Relaxed structures: Pd3Te4

One point defect at a time was put into Pd3Te4: Pd vacancy (8-fold site); Pd vacancy (7-fold site); Te vacancy (4-fold site). The perfect cell has 28 atoms. Its lattice was held, and the atoms relaxed.

A neutral Pd vacancy (8-fold site) in Pd3Te4 (C2/m), 28-atom cell, relaxed in r2SCAN:
{"group": "C2/m", "cell": {"a": 14.015, "b": 8.36, "c": 13.216, "beta": 121.4}, "sites": [["Pd", "2b", 0, 0.5, 0], ["Pd", "4h", 0, 0.2496, 0.5], ["Pd", "4i", 0.1303, 0, 0.2473], ["Pd", "4i", 0.1323, 0.5, 0.2564], ["Pd", "8j", 0.136, 0.2544, 0.7614], ["Te", "4i", 0.0124, 0, 0.3643], ["Te", "4i", 0.0128, 0.5, 0.3676], ["Te", "4i", 0.2263, 0, 0.1119], ["Te", "4i", 0.2314, 0.5, 0.1178], ["Te", "8j", 0.0149, 0.2475, 0.8686], ["Te", "8j", 0.2331, 0.2517, 0.6269]]}

A neutral Pd vacancy (8-fold site) in Pd3Te4 (C2/m), 28-atom cell, relaxed in PBEsol:
{"group": "C2/m", "cell": {"a": 13.93, "b": 8.341, "c": 12.895, "beta": 121.93}, "sites": [["Pd", "2b", 0, 0.5, 0], ["Pd", "4h", 0, 0.2496, 0.5], ["Pd", "4i", 0.1291, 0, 0.248], ["Pd", "4i", 0.1322, 0.5, 0.2582], ["Pd", "8j", 0.1383, 0.2548, 0.7629], ["Te", "4i", 0.0106, 0.5, 0.3656], ["Te", "4i", 0.0114, 0, 0.3645], ["Te", "4i", 0.2218, 0, 0.108], ["Te", "4i", 0.2308, 0.5, 0.1176], ["Te", "8j", 0.017, 0.2459, 0.8711], ["Te", "8j", 0.2337, 0.2522, 0.6232]]}

A neutral Pd vacancy (7-fold site) in Pd3Te4 (C2/m), 28-atom cell, relaxed in r2SCAN:
27
Lattice="-3.673 4.1798 5.9676 -3.673 -4.1798 5.9676 9.5428 4.1798 6.0173" pbc="T T T"
Te -0.105 0 2.782
Te 2.98 2.177 3.234
Pd 0.467 2.135 4.355
Te -1.803 -2.104 5.922
Pd 2.954 2.015 5.935
Te -1.803 2.104 5.922
Pd -3.603 0 6.036
Te 1.078 0 6.128
Te 1.062 4.18 6.156
Pd 5.37 2.113 7.626
Pd -1.23 4.18 7.72
Te -4.004 0 8.74
Te 2.804 2.072 8.715
Te -0.693 2.003 9.201
Te 6.028 4.18 9.257
Pd 3.45 0 10.311
Pd -3.206 2.045 10.323
Pd 3.492 4.18 10.307
Te 1.074 0 11.789
Te 1.182 4.18 11.814
Pd -7.279 0 11.86
Pd -0.719 2.165 11.903
Te 4.036 2.072 12.098
Te 4.036 6.288 12.098
Pd 1.697 2.067 13.593
Te -0.869 2.108 14.683
Te 2.379 4.18 15.149

A neutral Pd vacancy (7-fold site) in Pd3Te4 (C2/m), 28-atom cell, relaxed in PBEsol:
27
Lattice="-3.6447 4.1704 5.9356 -3.6447 -4.1704 5.9356 9.2496 4.1704 5.8498" pbc="T T T"
Te -0.149 0 2.739
Te 2.912 2.197 3.143
Pd 0.406 2.126 4.29
Pd 2.816 2.029 5.841
Te -1.812 -2.086 5.877
Te -1.812 2.086 5.877
Pd -3.574 0 5.995
Te 0.97 0 6.055
Te 0.992 4.17 6.072
Pd 5.169 2.105 7.492
Pd -1.252 4.17 7.643
Te 2.603 2.071 8.589
Te -3.982 0 8.671
Te -0.732 1.973 9.078
Te 5.808 4.17 9.086
Pd 3.239 0 10.159
Pd -3.239 2.044 10.226
Pd 3.282 4.17 10.152
Te 0.936 0 11.65
Te 1.015 4.17 11.665
Pd -7.225 0 11.81
Pd -0.828 2.142 11.776
Te 3.817 2.071 11.919
Te 3.817 6.27 11.919
Pd 1.525 2.065 13.428
Te -1.042 2.099 14.524
Te 2.171 4.17 14.955

A neutral Te vacancy (4-fold site) in Pd3Te4 (C2/m), 28-atom cell, relaxed in r2SCAN:
27
Lattice="-3.673 4.1798 5.9676 -3.673 -4.1798 5.9676 9.5428 4.1798 6.0173" pbc="T T T"
Te -0.086 0.013 2.744
Te 3.081 2.09 3.287
Pd 0.567 2.09 4.354
Te -1.792 -2.09 5.793
Te -1.779 2.09 5.799
Pd -3.645 0.021 5.965
Pd 2.905 2.09 6.043
Pd -3.645 4.159 5.965
Te 1.126 -0.08 6.162
Te 1.126 4.26 6.162
Pd -1.24 -0.04 7.6
Pd 5.307 2.09 7.642
Pd -1.24 4.22 7.6
Te -3.759 -0.013 8.712
Te 2.783 2.09 8.806
Te -0.58 2.09 9.098
Te 5.799 4.221 9.223
Pd -3.132 2.09 10.265
Pd 3.429 0.076 10.439
Pd 3.429 4.104 10.439
Te 1.12 0.033 11.837
Pd -0.653 2.09 11.762
Te 1.12 4.146 11.837
Te 3.922 6.27 12.029
Te 4.146 2.09 12.293
Pd 1.682 2.09 13.559
Te 2.126 4.139 15.191

A neutral Te vacancy (4-fold site) in Pd3Te4 (C2/m), 28-atom cell, relaxed in PBEsol:
27
Lattice="-3.6447 4.1704 5.9356 -3.6447 -4.1704 5.9356 9.2496 4.1704 5.8498" pbc="T T T"
Te -0.163 0.013 2.716
Te 2.986 2.085 3.226
Pd 0.481 2.085 4.291
Te -1.821 -2.085 5.76
Te -1.798 2.085 5.765
Pd -3.618 0.024 5.937
Pd 2.769 2.085 5.949
Pd -3.618 4.146 5.937
Te 1.03 -0.076 6.077
Te 1.03 4.246 6.077
Pd -1.282 -0.037 7.544
Pd 5.145 2.085 7.501
Pd -1.282 4.208 7.544
Te -3.807 -0.013 8.652
Te 2.613 2.085 8.662
Te -0.637 2.085 9.013
Te 5.629 4.207 9.055
Pd -3.196 2.085 10.174
Pd 3.241 0.062 10.254
Pd 3.241 4.109 10.254
Te 0.969 0.02 11.684
Pd -0.77 2.085 11.656
Te 0.969 4.151 11.684
Te 3.723 6.256 11.831
Te 3.889 2.085 12.067
Pd 1.522 2.085 13.39
Te 1.984 4.134 14.99
